Crystal record: Pd8Zn2Sb (C2/m)

The starting structure is a calculated one from the Alexandria database (agm003516057).

Structure relaxed by r2SCAN in the program VASP. Relaxed separately: PBEsol (VASP) and the machine-learned potential PET-OMat-S.

Computing times, on virtual CPUs of a shared Intel Xeon server
Method | k-points | One run
r2SCAN (VASP) | 8×8×6 | 6.1 min on 16 CPUs
PBEsol (VASP) | 8×8×6 | 4.7 min on 4 CPUs
PET-OMat-S | n/a | under 1 s on 1 CPU
One run is the wall time to compute the 11-atom cell from scratch, at fixed geometry with those k-points, plus any analysis of its bands, orbitals and charges, which differs between methods.

The density of states is a broadened average over interpolated bands, and can be 20% or more from the value at the Fermi level itself.

The crystal is monoclinic (C2/m). Its primitive cell in POSCAR format:
Pd8Zn2Sb
1.0
6.9297 -2.0481 -0.0127
6.9297 2.0481 -0.0127
-1.7229 0 5.8862
Zn Pd Sb
2 8 1
Direct
0.2815 0.2815 0.3473
0.7185 0.7185 0.6527
0.0993 0.0993 0.4645
0.9007 0.9007 0.5355
0.1784 0.1784 0.9261
0.8216 0.8216 0.0739
0.3445 0.3445 0.7807
0.6555 0.6555 0.2193
0.4586 0.4586 0.2645
0.5414 0.5414 0.7355
0 0 0

At 0 K, PET-OMat-S finds no imaginary vibration in a supercell of 22 atoms.

Method | Formation energy (eV/atom) | Volume per atom (Å³) | Bulk modulus (GPa) | Density of states within 0.4 eV of E_F (states/eV per atom)
r2SCAN | −0.400 | 15.18 | n/a | 0.43
PBEsol | −0.390 | 14.79 | n/a | 0.48
PET-OMat-S | −0.394 | 15.57 | 141 | n/a

It has no band gap in r2SCAN, and the states at the Fermi level are mainly Pd d.